Relaxed structures: Rh3Ni

In Rh3Ni, one Ni atom in 8 was replaced by Zn, Ag or Pt. All runs used one cell of 32 atoms, in which the atoms and the lattice relaxed.

Rh3Ni (Pm-3m), spin-polarized, relaxed in r2SCAN:
{"group": "Pm-3m", "cell": {"a": 3.744}, "sites": [["Ni", "1a", 0, 0, 0], ["Rh", "3c", 0, 0.5, 0.5]]}

Rh3Ni (Pm-3m), spin-polarized, relaxed in HSE12s (doubtful):
{"group": "Pm-3m", "cell": {"a": 3.782}, "sites": [["Ni", "1a", 0, 0, 0], ["Rh", "3c", 0, 0.5, 0.5]]}

Zn substituting for Ni in Rh3Ni (Pm-3m), 1 in 8, spin-polarized, relaxed in r2SCAN:
{"group": "Pm-3m", "cell": {"a": 7.501}, "sites": [["Ni", "1b", 0.5, 0.5, 0.5], ["Ni", "3c", 0, 0.5, 0.5], ["Ni", "3d", 0, 0, 0.5], ["Rh", "12i", 0, 0.2525, 0.2525], ["Rh", "12j", 0.2504, 0.2504, 0.5], ["Zn", "1a", 0, 0, 0]]}

Zn substituting for Ni in Rh3Ni (Pm-3m), 1 in 8, spin-polarized, relaxed in PBEsol:
{"group": "Pm-3m", "cell": {"a": 7.457}, "sites": [["Ni", "1b", 0.5, 0.5, 0.5], ["Ni", "3c", 0, 0.5, 0.5], ["Ni", "3d", 0, 0, 0.5], ["Rh", "12i", 0, 0.2524, 0.2524], ["Rh", "12j", 0.2503, 0.2503, 0.5], ["Zn", "1a", 0, 0, 0]]}

Zn substituting for Ni in Rh3Ni (Pm-3m), 1 in 8, spin-polarized, relaxed in HSE06 (doubtful):
{"group": "Pm-3m", "cell": {"a": 7.506}, "sites": [["Ni", "1b", 0.5, 0.5, 0.5], ["Ni", "3c", 0, 0.5, 0.5], ["Ni", "3d", 0, 0, 0.5], ["Rh", "12i", 0, 0.2522, 0.2522], ["Rh", "12j", 0.2503, 0.2503, 0.5], ["Zn", "1a", 0, 0, 0]]}

Zn substituting for Ni in Rh3Ni (Pm-3m), 1 in 8, spin-polarized, relaxed in HSE12s (doubtful):
{"group": "Pm-3m", "cell": {"a": 7.538}, "sites": [["Ni", "1b", 0.5, 0.5, 0.5], ["Ni", "3c", 0, 0.5, 0.5], ["Ni", "3d", 0, 0, 0.5], ["Rh", "12i", 0, 0.2506, 0.2506], ["Rh", "12j", 0.25, 0.25, 0.5], ["Zn", "1a", 0, 0, 0]]}

Ag substituting for Ni in Rh3Ni (Pm-3m), 1 in 8, spin-polarized, relaxed in r2SCAN:
{"group": "Pm-3m", "cell": {"a": 7.525}, "sites": [["Ag", "1a", 0, 0, 0], ["Ni", "1b", 0.5, 0.5, 0.5], ["Ni", "3c", 0, 0.5, 0.5], ["Ni", "3d", 0, 0, 0.5], ["Rh", "12i", 0, 0.2554, 0.2554], ["Rh", "12j", 0.2506, 0.2506, 0.5]]}

Ag substituting for Ni in Rh3Ni (Pm-3m), 1 in 8, spin-polarized, relaxed in PBEsol:
{"group": "Pm-3m", "cell": {"a": 7.478}, "sites": [["Ag", "1a", 0, 0, 0], ["Ni", "1b", 0.5, 0.5, 0.5], ["Ni", "3c", 0, 0.5, 0.5], ["Ni", "3d", 0, 0, 0.5], ["Rh", "12i", 0, 0.2551, 0.2551], ["Rh", "12j", 0.2507, 0.2507, 0.5]]}

Ag substituting for Ni in Rh3Ni (Pm-3m), 1 in 8, spin-polarized, relaxed in HSE06 (doubtful):
{"group": "Pm-3m", "cell": {"a": 7.539}, "sites": [["Ag", "1a", 0, 0, 0], ["Ni", "1b", 0.5, 0.5, 0.5], ["Ni", "3c", 0, 0.5, 0.5], ["Ni", "3d", 0, 0, 0.5], ["Rh", "12i", 0, 0.2566, 0.2566], ["Rh", "12j", 0.2502, 0.2502, 0.5]]}

Ag substituting for Ni in Rh3Ni (Pm-3m), 1 in 8, spin-polarized, relaxed in HSE12s (doubtful):
{"group": "Pm-3m", "cell": {"a": 7.63}, "sites": [["Ag", "1a", 0, 0, 0], ["Ni", "1b", 0.5, 0.5, 0.5], ["Ni", "3c", 0, 0.5, 0.5], ["Ni", "3d", 0, 0, 0.5], ["Rh", "12i", 0, 0.2526, 0.2526], ["Rh", "12j", 0.2529, 0.2529, 0.5]]}

Pt substituting for Ni in Rh3Ni (Pm-3m), 1 in 8, spin-polarized, relaxed in r2SCAN:
{"group": "Pm-3m", "cell": {"a": 7.517}, "sites": [["Ni", "1b", 0.5, 0.5, 0.5], ["Ni", "3c", 0, 0.5, 0.5], ["Ni", "3d", 0, 0, 0.5], ["Pt", "1a", 0, 0, 0], ["Rh", "12i", 0, 0.2533, 0.2533], ["Rh", "12j", 0.2505, 0.2505, 0.5]]}

Pt substituting for Ni in Rh3Ni (Pm-3m), 1 in 8, spin-polarized, relaxed in PBEsol:
{"group": "Pm-3m", "cell": {"a": 7.468}, "sites": [["Ni", "1b", 0.5, 0.5, 0.5], ["Ni", "3c", 0, 0.5, 0.5], ["Ni", "3d", 0, 0, 0.5], ["Pt", "1a", 0, 0, 0], ["Rh", "12i", 0, 0.2529, 0.2529], ["Rh", "12j", 0.2506, 0.2506, 0.5]]}

Pt substituting for Ni in Rh3Ni (Pm-3m), 1 in 8, spin-polarized, relaxed in HSE06 (doubtful):
{"group": "Pm-3m", "cell": {"a": 7.522}, "sites": [["Ni", "1b", 0.5, 0.5, 0.5], ["Ni", "3c", 0, 0.5, 0.5], ["Ni", "3d", 0, 0, 0.5], ["Pt", "1a", 0, 0, 0], ["Rh", "12i", 0, 0.2534, 0.2534], ["Rh", "12j", 0.2514, 0.2514, 0.5]]}

Pt substituting for Ni in Rh3Ni (Pm-3m), 1 in 8, spin-polarized, relaxed in HSE12s (doubtful):
{"group": "Pm-3m", "cell": {"a": 7.626}, "sites": [["Ni", "1b", 0.5, 0.5, 0.5], ["Ni", "3c", 0, 0.5, 0.5], ["Ni", "3d", 0, 0, 0.5], ["Pt", "1a", 0, 0, 0], ["Rh", "12i", 0, 0.2514, 0.2514], ["Rh", "12j", 0.2522, 0.2522, 0.5]]}
